Relaxed structures: CsPdC2N2Br

Hydrostatic pressure was applied to CsPdC2N2Br. The atoms and the lattice relaxed at each pressure.

CsPdC2N2Br (I4/mmm), relaxed in HSE06 (VASP):
{"group": "I4/mmm", "cell": {"a": 7.202, "c": 14.488}, "sites": [["Br", "4e", 0, 0, 0.2457], ["C", "8h", 0.194, 0.194, 0], ["Cs", "4d", 0, 0.5, 0.25], ["N", "8h", 0.1925, 0.1925, 0.5], ["Pd", "2a", 0, 0, 0], ["Pd", "2b", 0, 0, 0.5]]}

CsPdC2N2Br (I4/mmm), relaxed in LDA (SIESTA) (doubtful: it relaxed to a cell whose proportions differ from the given one's by over 8%):
{"group": "I4/mmm", "cell": {"a": 7.147, "c": 12.626}, "sites": [["Br", "4e", 0, 0, 0.2495], ["C", "8h", 0.1923, 0.1923, 0], ["Cs", "4d", 0, 0.5, 0.25], ["N", "8h", 0.1905, 0.1905, 0.5], ["Pd", "2a", 0, 0, 0], ["Pd", "2b", 0, 0, 0.5]]}

CsPdC2N2Br (I4/mmm), at 2 GPa, relaxed in HSE06 (VASP):
{"group": "I4/mmm", "cell": {"a": 7.16, "c": 12.823}, "sites": [["Br", "4e", 0, 0, 0.2495], ["C", "8h", 0.1935, 0.1935, 0], ["Cs", "4d", 0, 0.5, 0.25], ["N", "8h", 0.1925, 0.1925, 0.5], ["Pd", "2a", 0, 0, 0], ["Pd", "2b", 0, 0, 0.5]]}

CsPdC2N2Br (I4/mmm), at 2 GPa, relaxed in PBEsol (Quantum ESPRESSO):
{"group": "I4/mmm", "cell": {"a": 7.132, "c": 12.379}, "sites": [["Br", "4e", 0, 0, 0.2502], ["C", "8h", 0.1927, 0.1927, 0], ["Cs", "4d", 0, 0.5, 0.25], ["N", "8h", 0.1916, 0.1916, 0.5], ["Pd", "2a", 0, 0, 0], ["Pd", "2b", 0, 0, 0.5]]}

CsPdC2N2Br (I4/mmm), at 2 GPa, relaxed in r2SCAN (VASP):
{"group": "I4/mmm", "cell": {"a": 7.169, "c": 12.501}, "sites": [["Br", "4e", 0, 0, 0.2505], ["C", "8h", 0.1932, 0.1932, 0], ["Cs", "4d", 0, 0.5, 0.25], ["N", "8h", 0.1923, 0.1923, 0.5], ["Pd", "2a", 0, 0, 0], ["Pd", "2b", 0, 0, 0.5]]}

CsPdC2N2Br (I4/mmm), at 2 GPa, relaxed in LDA (SIESTA):
{"group": "I4/mmm", "cell": {"a": 7.11, "c": 11.993}, "sites": [["Br", "4e", 0, 0, 0.2508], ["C", "8h", 0.1919, 0.1919, 0], ["Cs", "4d", 0, 0.5, 0.25], ["N", "8h", 0.1905, 0.1905, 0.5], ["Pd", "2a", 0, 0, 0], ["Pd", "2b", 0, 0, 0.5]]}

CsPdC2N2Br (I4/mmm), at 4 GPa, relaxed in HSE06 (VASP):
{"group": "I4/mmm", "cell": {"a": 7.12, "c": 12.22}, "sites": [["Br", "4e", 0, 0, 0.2503], ["C", "8h", 0.1932, 0.1932, 0], ["Cs", "4d", 0, 0.5, 0.25], ["N", "8h", 0.1923, 0.1923, 0.5], ["Pd", "2a", 0, 0, 0], ["Pd", "2b", 0, 0, 0.5]]}

CsPdC2N2Br (I4/mmm), at 4 GPa, relaxed in PBEsol (Quantum ESPRESSO):
{"group": "I4/mmm", "cell": {"a": 7.096, "c": 11.882}, "sites": [["Br", "4e", 0, 0, 0.2509], ["C", "8h", 0.1924, 0.1924, 0], ["Cs", "4d", 0, 0.5, 0.25], ["N", "8h", 0.1915, 0.1915, 0.5], ["Pd", "2a", 0, 0, 0], ["Pd", "2b", 0, 0, 0.5]]}

CsPdC2N2Br (I4/mmm), at 4 GPa, relaxed in r2SCAN (VASP):
{"group": "I4/mmm", "cell": {"a": 7.13, "c": 12.016}, "sites": [["Br", "4e", 0, 0, 0.2509], ["C", "8h", 0.1929, 0.1929, 0], ["Cs", "4d", 0, 0.5, 0.25], ["N", "8h", 0.1921, 0.1921, 0.5], ["Pd", "2a", 0, 0, 0], ["Pd", "2b", 0, 0, 0.5]]}

CsPdC2N2Br (I4/mmm), at 4 GPa, relaxed in LDA (SIESTA):
{"group": "I4/mmm", "cell": {"a": 7.077, "c": 11.599}, "sites": [["Br", "4e", 0, 0, 0.2514], ["C", "8h", 0.1916, 0.1916, 0], ["Cs", "4d", 0, 0.5, 0.25], ["N", "8h", 0.1904, 0.1904, 0.5], ["Pd", "2a", 0, 0, 0], ["Pd", "2b", 0, 0, 0.5]]}

CsPdC2N2Br (I4/mmm), at 8 GPa, relaxed in HSE06 (VASP):
{"group": "I4/mmm", "cell": {"a": 7.05, "c": 11.548}, "sites": [["Br", "4e", 0, 0, 0.251], ["C", "8h", 0.1928, 0.1928, 0], ["Cs", "4d", 0, 0.5, 0.25], ["N", "8h", 0.192, 0.192, 0.5], ["Pd", "2a", 0, 0, 0], ["Pd", "2b", 0, 0, 0.5]]}

CsPdC2N2Br (I4/mmm), at 8 GPa, relaxed in PBEsol (Quantum ESPRESSO):
{"group": "I4/mmm", "cell": {"a": 7.032, "c": 11.289}, "sites": [["Br", "4e", 0, 0, 0.2515], ["C", "8h", 0.1919, 0.1919, 0], ["Cs", "4d", 0, 0.5, 0.25], ["N", "8h", 0.1913, 0.1913, 0.5], ["Pd", "2a", 0, 0, 0], ["Pd", "2b", 0, 0, 0.5]]}

CsPdC2N2Br (I4/mmm), at 8 GPa, relaxed in r2SCAN (VASP):
{"group": "I4/mmm", "cell": {"a": 7.063, "c": 11.428}, "sites": [["Br", "4e", 0, 0, 0.2514], ["C", "8h", 0.1925, 0.1925, 0], ["Cs", "4d", 0, 0.5, 0.25], ["N", "8h", 0.1918, 0.1918, 0.5], ["Pd", "2a", 0, 0, 0], ["Pd", "2b", 0, 0, 0.5]]}

CsPdC2N2Br (I4/mmm), at 8 GPa, relaxed in LDA (SIESTA):
{"group": "I4/mmm", "cell": {"a": 7.036, "c": 10.991}, "sites": [["Br", "4e", 0, 0, 0.2521], ["C", "8h", 0.1909, 0.1909, 0], ["Cs", "4d", 0, 0.5, 0.25], ["N", "8h", 0.1907, 0.1907, 0.5], ["Pd", "2a", 0, 0, 0], ["Pd", "2b", 0, 0, 0.5]]}
